Relaxed structures: SnGeSi2O8

In SnGeSi2O8, every Ge atom was replaced by Hf or Pb. Each began in the structure of SnGeSi2O8, and the atoms and the lattice relaxed within its symmetry.

SnGeSi2O8 (Cmmm), relaxed in LDA (ABINIT):
{"group": "Cmmm", "cell": {"a": 6.079, "b": 6.23, "c": 5.705}, "sites": [["Ge", "2d", 0, 0, 0.5], ["O", "4i", 0, 0.3249, 0], ["O", "4j", 0, 0.3127, 0.5], ["O", "8o", 0.211, 0, 0.2663], ["Si", "4l", 0, 0.5, 0.2571], ["Sn", "2a", 0, 0, 0]]}

SnGeSi2O8 (Cmmm), relaxed in SCAN (VASP):
{"group": "Cmmm", "cell": {"a": 6.125, "b": 6.28, "c": 5.738}, "sites": [["Ge", "2d", 0, 0, 0.5], ["O", "4i", 0, 0.3244, 0], ["O", "4j", 0, 0.313, 0.5], ["O", "8o", 0.2112, 0, 0.265], ["Si", "4l", 0, 0.5, 0.2566], ["Sn", "2a", 0, 0, 0]]}

SnHfSi2O8 (Cmmm), relaxed in LDA (ABINIT):
{"group": "Cmmm", "cell": {"a": 6.273, "b": 6.396, "c": 5.816}, "sites": [["Hf", "2d", 0, 0, 0.5], ["O", "4i", 0, 0.322, 0], ["O", "4j", 0, 0.3216, 0.5], ["O", "8o", 0.2224, 0, 0.2527], ["Si", "4l", 0, 0.5, 0.2507], ["Sn", "2a", 0, 0, 0]]}

SnHfSi2O8 (Cmmm), relaxed in SCAN (VASP):
{"group": "Cmmm", "cell": {"a": 6.294, "b": 6.446, "c": 5.87}, "sites": [["Hf", "2d", 0, 0, 0.5], ["O", "4i", 0, 0.3216, 0], ["O", "4j", 0, 0.3218, 0.5], ["O", "8o", 0.2217, 0, 0.2516], ["Si", "4l", 0, 0.5, 0.2502], ["Sn", "2a", 0, 0, 0]]}

SnPbSi2O8 (Cmmm), relaxed in LDA (ABINIT):
{"group": "Cmmm", "cell": {"a": 6.29, "b": 6.46, "c": 5.95}, "sites": [["O", "4i", 0, 0.3221, 0], ["O", "4j", 0, 0.3303, 0.5], ["O", "8o", 0.2251, 0, 0.2397], ["Pb", "2d", 0, 0, 0.5], ["Si", "4l", 0, 0.5, 0.2456], ["Sn", "2a", 0, 0, 0]]}

SnPbSi2O8 (Cmmm), relaxed in SCAN (VASP):
{"group": "Cmmm", "cell": {"a": 6.326, "b": 6.516, "c": 5.996}, "sites": [["O", "4i", 0, 0.3215, 0], ["O", "4j", 0, 0.3308, 0.5], ["O", "8o", 0.2252, 0, 0.238], ["Pb", "2d", 0, 0, 0.5], ["Si", "4l", 0, 0.5, 0.2449], ["Sn", "2a", 0, 0, 0]]}

SnPbSi2O8 (Cmmm), held on the lattice of SnGeSi2O8, relaxed in r2SCAN (VASP):
{"group": "Cmmm", "cell": {"a": 6.128, "b": 6.286, "c": 5.738}, "sites": [["O", "4i", 0, 0.3196, 0], ["O", "4j", 0, 0.3278, 0.5], ["O", "8o", 0.2266, 0, 0.2402], ["Pb", "2d", 0, 0, 0.5], ["Si", "4l", 0, 0.5, 0.2463], ["Sn", "2a", 0, 0, 0]]}

SnPbSi2O8 (Cmmm), held on the lattice of SnGeSi2O8, relaxed in PBEsol (VASP):
{"group": "Cmmm", "cell": {"a": 6.146, "b": 6.3, "c": 5.754}, "sites": [["O", "4i", 0, 0.3199, 0], ["O", "4j", 0, 0.328, 0.5], ["O", "8o", 0.2261, 0, 0.2403], ["Pb", "2d", 0, 0, 0.5], ["Si", "4l", 0, 0.5, 0.2464], ["Sn", "2a", 0, 0, 0]]}

SnPbSi2O8 (Cmmm), held on the lattice of SnGeSi2O8, relaxed in LDA (ABINIT):
{"group": "Cmmm", "cell": {"a": 6.079, "b": 6.23, "c": 5.705}, "sites": [["O", "4i", 0, 0.3201, 0], ["O", "4j", 0, 0.3284, 0.5], ["O", "8o", 0.2269, 0, 0.2402], ["Pb", "2d", 0, 0, 0.5], ["Si", "4l", 0, 0.5, 0.2462], ["Sn", "2a", 0, 0, 0]]}

SnPbSi2O8 (Cmmm), held on the lattice of SnGeSi2O8, relaxed in SCAN (VASP):
{"group": "Cmmm", "cell": {"a": 6.125, "b": 6.28, "c": 5.738}, "sites": [["O", "4i", 0, 0.3195, 0], ["O", "4j", 0, 0.3292, 0.5], ["O", "8o", 0.2272, 0, 0.2381], ["Pb", "2d", 0, 0, 0.5], ["Si", "4l", 0, 0.5, 0.2456], ["Sn", "2a", 0, 0, 0]]}
